Relaxed structures: Cd4ZnS2Te3

In Cd4ZnS2Te3, every Cd atom was replaced by Mg, Hg or Pb. Each began in the structure of Cd4ZnS2Te3, and the atoms and the lattice relaxed within its symmetry.

Mg4ZnS2Te3 (Cm), held on the lattice of Cd4ZnS2Te3, relaxed in PBE (VASP):
{"group": "Cm", "cell": {"a": 7.657, "b": 4.421, "c": 18.279, "beta": 98.03}, "sites": [["Mg", "2a", 0.0927, 0.5, 0.7782], ["Mg", "2a", 0.2003, 0, 0.6009], ["Mg", "2a", 0.3082, 0.5, 0.4245], ["Mg", "2a", 0.4011, 0, 0.2031], ["S", "2a", 0.0465, 0.5, 0.6397], ["S", "2a", 0.1543, 0, 0.4629], ["Te", "2a", 0.2552, 0.5, 0.2656], ["Te", "2a", 0.3478, 0, 0.0432], ["Te", "2a", 0.4469, 0.5, 0.8407], ["Zn", "2a", 0.4971, 0.5, 0.9913]]}
